Relaxed structures: PuIn2

In PuIn2, every In atom was replaced by Co or Zn. Each began in the structure of PuIn2, and the atoms and the lattice relaxed within its symmetry.

PuIn2 (Fd-3m), spin-polarized, relaxed in mBEEF (VASP):
{"group": "Fd-3m", "origin": 2, "cell": {"a": 8.455}, "sites": [["In", "16d", 0, 0, 0.5], ["Pu", "8a", 0.125, 0.125, 0.125]]}

PuIn2 (Fd-3m), spin-polarized, relaxed in r2SCAN (VASP):
{"group": "Fd-3m", "origin": 2, "cell": {"a": 8.49}, "sites": [["In", "16d", 0, 0, 0.5], ["Pu", "8a", 0.125, 0.125, 0.125]]}

PuCo2 (Fd-3m), spin-polarized, relaxed in LDA (our DFT code) (doubtful):
{"group": "Fd-3m", "origin": 2, "cell": {"a": 6.797}, "sites": [["Co", "16d", 0, 0, 0.5], ["Pu", "8a", 0.125, 0.125, 0.125]]}

PuCo2 (Fd-3m), spin-polarized, relaxed in mBEEF (VASP) (doubtful):
{"group": "Fd-3m", "origin": 2, "cell": {"a": 7.054}, "sites": [["Co", "16d", 0, 0, 0.5], ["Pu", "8a", 0.125, 0.125, 0.125]]}

PuZn2 (Fd-3m), spin-polarized, relaxed in LDA (our DFT code):
{"group": "Fd-3m", "origin": 2, "cell": {"a": 7.416}, "sites": [["Pu", "8a", 0.125, 0.125, 0.125], ["Zn", "16d", 0, 0, 0.5]]}

PuZn2 (Fd-3m), spin-polarized, relaxed in mBEEF (VASP):
{"group": "Fd-3m", "origin": 2, "cell": {"a": 7.654}, "sites": [["Pu", "8a", 0.125, 0.125, 0.125], ["Zn", "16d", 0, 0, 0.5]]}

PuZn2 (Fd-3m), spin-polarized, relaxed in r2SCAN (VASP):
{"group": "Fd-3m", "origin": 2, "cell": {"a": 7.657}, "sites": [["Pu", "8a", 0.125, 0.125, 0.125], ["Zn", "16d", 0, 0, 0.5]]}
